Relaxed structures: LiAl

A uniaxial stress strained LiAl along [001]. Positive strain is tensile. The atoms and the rest of the lattice relaxed, so that the only stress is the imposed one.

LiAl (Fd-3m), relaxed in PBE:
{"group": "Fd-3m", "origin": 2, "cell": {"a": 6.355}, "sites": [["Al", "8a", 0.125, 0.125, 0.125], ["Li", "8b", 0.125, 0.125, 0.625]]}

LiAl (Fd-3m), +1% uniaxial strain along [001], relaxed in PBE:
{"group": "I4_1/amd", "origin": 2, "cell": {"a": 4.476, "c": 6.419}, "sites": [["Al", "4b", 0, 0.25, 0.375], ["Li", "4a", 0, 0.25, 0.875]]}

LiAl (Fd-3m), +2% uniaxial strain along [001], relaxed in PBE:
{"group": "I4_1/amd", "origin": 2, "cell": {"a": 4.461, "c": 6.482}, "sites": [["Al", "4b", 0, 0.25, 0.375], ["Li", "4a", 0, 0.25, 0.875]]}

LiAl (Fd-3m), +3% uniaxial strain along [001], relaxed in PBE:
{"group": "I4_1/amd", "origin": 2, "cell": {"a": 4.448, "c": 6.546}, "sites": [["Al", "4b", 0, 0.25, 0.375], ["Li", "4a", 0, 0.25, 0.875]]}

LiAl (Fd-3m), +3% uniaxial strain along [001], other dimensions held, relaxed in PBE:
{"group": "I4_1/amd", "origin": 2, "cell": {"a": 4.494, "c": 6.546}, "sites": [["Al", "4b", 0, 0.25, 0.375], ["Li", "4a", 0, 0.25, 0.875]]}
